Relaxed structures: TiAl2

Biaxial strain was applied to TiAl2 in the (001) plane. Positive strain is tensile. The atoms and the rest of the lattice relaxed, so that the only stress is the imposed one.

TiAl2 (Cmmm), -1.2% biaxial strain in the (001) plane, relaxed in PBE:
{"group": "Cmmm", "cell": {"a": 3.887, "b": 12.009, "c": 4.041}, "sites": [["Al", "2b", 0, 0.5, 0], ["Al", "2d", 0, 0, 0.5], ["Al", "4j", 0, 0.3276, 0.5], ["Ti", "4i", 0, 0.1567, 0]]}

TiAl2 (Cmmm), -2.4% biaxial strain in the (001) plane, relaxed in PBE:
{"group": "Cmmm", "cell": {"a": 3.839, "b": 11.863, "c": 4.076}, "sites": [["Al", "2b", 0, 0.5, 0], ["Al", "2d", 0, 0, 0.5], ["Al", "4j", 0, 0.328, 0.5], ["Ti", "4i", 0, 0.1573, 0]]}

TiAl2 (Cmmm), -3.6% biaxial strain in the (001) plane, relaxed in PBE:
{"group": "Cmmm", "cell": {"a": 3.792, "b": 11.717, "c": 4.112}, "sites": [["Al", "2b", 0, 0.5, 0], ["Al", "2d", 0, 0, 0.5], ["Al", "4j", 0, 0.3283, 0.5], ["Ti", "4i", 0, 0.1579, 0]]}

TiAl2 (Cmmm), -3.6% biaxial strain in the (001) plane, other dimensions held, relaxed in PBE:
{"group": "Cmmm", "cell": {"a": 3.792, "b": 11.717, "c": 4.006}, "sites": [["Al", "2b", 0, 0.5, 0], ["Al", "2d", 0, 0, 0.5], ["Al", "4j", 0, 0.3284, 0.5], ["Ti", "4i", 0, 0.1574, 0]]}
